Relaxed structures: CdMgTe2

The amount of In in CdMgTe2 was varied, by putting it in place of one Cd atom in cells of 36 and 16 atoms. In each cell the atoms and the lattice relaxed.

In substituting for Cd in CdMgTe2 (P3m1), 11.1% In, spin-polarized, relaxed in PBE (VASP):
{"group": "R3m", "cell": {"a": 13.988, "c": 22.789}, "sites": [["Cd", "3a", 0, 0, 0.056], ["Cd", "3a", 0, 0, 0.3901], ["Cd", "18c", 0.0004, 0.3353, 0.723], ["In", "3a", 0, 0, 0.7214], ["Mg", "9b", 0.2214, 0.4428, 0.2196], ["Mg", "9b", 0.2215, 0.4431, 0.5558], ["Mg", "9b", 0.2217, 0.1109, 0.2215], ["Te", "3a", 0, 0, 0.1823], ["Te", "3a", 0, 0, 0.5165], ["Te", "3a", 0, 0, 0.8534], ["Te", "9b", 0.2179, 0.4358, 0.3437], ["Te", "9b", 0.2215, 0.1107, 0.3458], ["Te", "9b", 0.2221, 0.4442, 0.6797], ["Te", "18c", 0.0005, 0.3328, 0.8489]]}

In substituting for Cd in CdMgTe2 (P3m1), 25% In, relaxed in PBE (VASP):
16
Lattice="-4.049 2.346 7.636 4.0562 -2.3335 7.636 8.1056 4.6802 0.0077" pbc="T T T"
Mg 2.696 2.308 3.843
Mg 6.767 4.701 3.907
Te 1.366 -0.027 4.749
Te 5.402 2.338 4.736
Cd 1.358 0.01 7.619
Cd 5.409 2.349 7.627
Cd -2.697 2.351 7.619
In 1.382 4.734 7.619
Te 6.762 4.692 8.599
Te 6.698 0.004 8.652
Te 2.733 2.292 8.652
Te 10.874 2.456 8.716
Mg 6.755 4.68 11.436
Mg 2.68 2.325 11.479
Te 5.397 2.329 12.235
Te 1.324 0.006 12.385
